Relaxed structures: NbRh2

In NbRh2, every Nb atom was replaced by Ti, Zr or Mo. Each began in the structure of NbRh2, and the atoms and the lattice relaxed within its symmetry.

NbRh2 (P63/mmc), relaxed in r2SCAN (our DFT code):
{"group": "P6_3/mmc", "cell": {"a": 4.392, "c": 5.435}, "sites": [["Nb", "2c", "1/3", "2/3", 0.25], ["Rh", "2a", 0, 0, 0], ["Rh", "2d", "1/3", "2/3", 0.75]]}

NbRh2 (P63/mmc), relaxed in PBEsol (our DFT code):
{"group": "P6_3/mmc", "cell": {"a": 4.369, "c": 5.401}, "sites": [["Nb", "2c", "1/3", "2/3", 0.25], ["Rh", "2a", 0, 0, 0], ["Rh", "2d", "1/3", "2/3", 0.75]]}

NbRh2 (P63/mmc), relaxed in N12 (VASP):
{"group": "P6_3/mmc", "cell": {"a": 4.385, "c": 5.406}, "sites": [["Nb", "2c", "1/3", "2/3", 0.25], ["Rh", "2a", 0, 0, 0], ["Rh", "2d", "1/3", "2/3", 0.75]]}

NbRh2 (P63/mmc), relaxed in LDA (VASP):
{"group": "P6_3/mmc", "cell": {"a": 4.345, "c": 5.366}, "sites": [["Nb", "2c", "1/3", "2/3", 0.25], ["Rh", "2a", 0, 0, 0], ["Rh", "2d", "1/3", "2/3", 0.75]]}

NbRh2 (P63/mmc), relaxed in r2SCAN+rVV10 (VASP):
{"group": "P6_3/mmc", "cell": {"a": 4.385, "c": 5.419}, "sites": [["Nb", "2c", "1/3", "2/3", 0.25], ["Rh", "2a", 0, 0, 0], ["Rh", "2d", "1/3", "2/3", 0.75]]}

NbRh2 (P63/mmc), relaxed in HSE06 (our DFT code):
{"group": "P6_3/mmc", "cell": {"a": 4.358, "c": 5.436}, "sites": [["Nb", "2c", "1/3", "2/3", 0.25], ["Rh", "2a", 0, 0, 0], ["Rh", "2d", "1/3", "2/3", 0.75]]}

TiRh2 (P63/mmc), relaxed in r2SCAN (our DFT code):
{"group": "P6_3/mmc", "cell": {"a": 4.292, "c": 5.354}, "sites": [["Rh", "2a", 0, 0, 0], ["Rh", "2d", "1/3", "2/3", 0.75], ["Ti", "2c", "1/3", "2/3", 0.25]]}

TiRh2 (P63/mmc), relaxed in PBEsol (our DFT code):
{"group": "P6_3/mmc", "cell": {"a": 4.27, "c": 5.322}, "sites": [["Rh", "2a", 0, 0, 0], ["Rh", "2d", "1/3", "2/3", 0.75], ["Ti", "2c", "1/3", "2/3", 0.25]]}

TiRh2 (P63/mmc), relaxed in N12 (VASP):
{"group": "P6_3/mmc", "cell": {"a": 4.278, "c": 5.337}, "sites": [["Rh", "2a", 0, 0, 0], ["Rh", "2d", "1/3", "2/3", 0.75], ["Ti", "2c", "1/3", "2/3", 0.25]]}

TiRh2 (P63/mmc), relaxed in LDA (VASP):
{"group": "P6_3/mmc", "cell": {"a": 4.238, "c": 5.285}, "sites": [["Rh", "2a", 0, 0, 0], ["Rh", "2d", "1/3", "2/3", 0.75], ["Ti", "2c", "1/3", "2/3", 0.25]]}

TiRh2 (P63/mmc), relaxed in r2SCAN+rVV10 (VASP):
{"group": "P6_3/mmc", "cell": {"a": 4.288, "c": 5.341}, "sites": [["Rh", "2a", 0, 0, 0], ["Rh", "2d", "1/3", "2/3", 0.75], ["Ti", "2c", "1/3", "2/3", 0.25]]}

TiRh2 (P63/mmc), relaxed in HSE06 (our DFT code):
{"group": "P6_3/mmc", "cell": {"a": 4.272, "c": 5.339}, "sites": [["Rh", "2a", 0, 0, 0], ["Rh", "2d", "1/3", "2/3", 0.75], ["Ti", "2c", "1/3", "2/3", 0.25]]}

ZrRh2 (P63/mmc), relaxed in PBEsol (our DFT code):
{"group": "P6_3/mmc", "cell": {"a": 4.459, "c": 5.482}, "sites": [["Rh", "2a", 0, 0, 0], ["Rh", "2d", "1/3", "2/3", 0.75], ["Zr", "2c", "1/3", "2/3", 0.25]]}

ZrRh2 (P63/mmc), relaxed in N12 (VASP):
{"group": "P6_3/mmc", "cell": {"a": 4.477, "c": 5.499}, "sites": [["Rh", "2a", 0, 0, 0], ["Rh", "2d", "1/3", "2/3", 0.75], ["Zr", "2c", "1/3", "2/3", 0.25]]}

ZrRh2 (P63/mmc), relaxed in LDA (VASP):
{"group": "P6_3/mmc", "cell": {"a": 4.43, "c": 5.449}, "sites": [["Rh", "2a", 0, 0, 0], ["Rh", "2d", "1/3", "2/3", 0.75], ["Zr", "2c", "1/3", "2/3", 0.25]]}

ZrRh2 (P63/mmc), relaxed in r2SCAN+rVV10 (VASP):
{"group": "P6_3/mmc", "cell": {"a": 4.479, "c": 5.507}, "sites": [["Rh", "2a", 0, 0, 0], ["Rh", "2d", "1/3", "2/3", 0.75], ["Zr", "2c", "1/3", "2/3", 0.25]]}

ZrRh2 (P63/mmc), relaxed in HSE06 (our DFT code):
{"group": "P6_3/mmc", "cell": {"a": 4.461, "c": 5.518}, "sites": [["Rh", "2a", 0, 0, 0], ["Rh", "2d", "1/3", "2/3", 0.75], ["Zr", "2c", "1/3", "2/3", 0.25]]}

MoRh2 (P63/mmc), relaxed in PBEsol (our DFT code):
{"group": "P6_3/mmc", "cell": {"a": 4.299, "c": 5.36}, "sites": [["Mo", "2c", "1/3", "2/3", 0.25], ["Rh", "2a", 0, 0, 0], ["Rh", "2d", "1/3", "2/3", 0.75]]}

MoRh2 (P63/mmc), relaxed in N12 (VASP):
{"group": "P6_3/mmc", "cell": {"a": 4.316, "c": 5.367}, "sites": [["Mo", "2c", "1/3", "2/3", 0.25], ["Rh", "2a", 0, 0, 0], ["Rh", "2d", "1/3", "2/3", 0.75]]}

MoRh2 (P63/mmc), relaxed in LDA (VASP):
{"group": "P6_3/mmc", "cell": {"a": 4.278, "c": 5.329}, "sites": [["Mo", "2c", "1/3", "2/3", 0.25], ["Rh", "2a", 0, 0, 0], ["Rh", "2d", "1/3", "2/3", 0.75]]}

MoRh2 (P63/mmc), relaxed in r2SCAN+rVV10 (VASP):
{"group": "P6_3/mmc", "cell": {"a": 4.317, "c": 5.379}, "sites": [["Mo", "2c", "1/3", "2/3", 0.25], ["Rh", "2a", 0, 0, 0], ["Rh", "2d", "1/3", "2/3", 0.75]]}

MoRh2 (P63/mmc), relaxed in HSE06 (our DFT code):
{"group": "P6_3/mmc", "cell": {"a": 4.289, "c": 5.375}, "sites": [["Mo", "2c", "1/3", "2/3", 0.25], ["Rh", "2a", 0, 0, 0], ["Rh", "2d", "1/3", "2/3", 0.75]]}

ZrRh2 (P63/mmc), held on the lattice of NbRh2, relaxed in r2SCAN (our DFT code):
{"group": "P6_3/mmc", "cell": {"a": 4.392, "c": 5.435}, "sites": [["Rh", "2a", 0, 0, 0], ["Rh", "2d", "1/3", "2/3", 0.75], ["Zr", "2c", "1/3", "2/3", 0.25]]}

ZrRh2 (P63/mmc), held on the lattice of NbRh2, relaxed in PBEsol (our DFT code):
{"group": "P6_3/mmc", "cell": {"a": 4.369, "c": 5.401}, "sites": [["Rh", "2a", 0, 0, 0], ["Rh", "2d", "1/3", "2/3", 0.75], ["Zr", "2c", "1/3", "2/3", 0.25]]}

ZrRh2 (P63/mmc), held on the lattice of NbRh2, relaxed in N12 (VASP):
{"group": "P6_3/mmc", "cell": {"a": 4.385, "c": 5.406}, "sites": [["Rh", "2a", 0, 0, 0], ["Rh", "2d", "1/3", "2/3", 0.75], ["Zr", "2c", "1/3", "2/3", 0.25]]}

ZrRh2 (P63/mmc), held on the lattice of NbRh2, relaxed in LDA (VASP):
{"group": "P6_3/mmc", "cell": {"a": 4.345, "c": 5.366}, "sites": [["Rh", "2a", 0, 0, 0], ["Rh", "2d", "1/3", "2/3", 0.75], ["Zr", "2c", "1/3", "2/3", 0.25]]}

ZrRh2 (P63/mmc), held on the lattice of NbRh2, relaxed in r2SCAN+rVV10 (VASP):
{"group": "P6_3/mmc", "cell": {"a": 4.385, "c": 5.419}, "sites": [["Rh", "2a", 0, 0, 0], ["Rh", "2d", "1/3", "2/3", 0.75], ["Zr", "2c", "1/3", "2/3", 0.25]]}

ZrRh2 (P63/mmc), held on the lattice of NbRh2, relaxed in HSE06 (our DFT code):
{"group": "P6_3/mmc", "cell": {"a": 4.358, "c": 5.436}, "sites": [["Rh", "2a", 0, 0, 0], ["Rh", "2d", "1/3", "2/3", 0.75], ["Zr", "2c", "1/3", "2/3", 0.25]]}
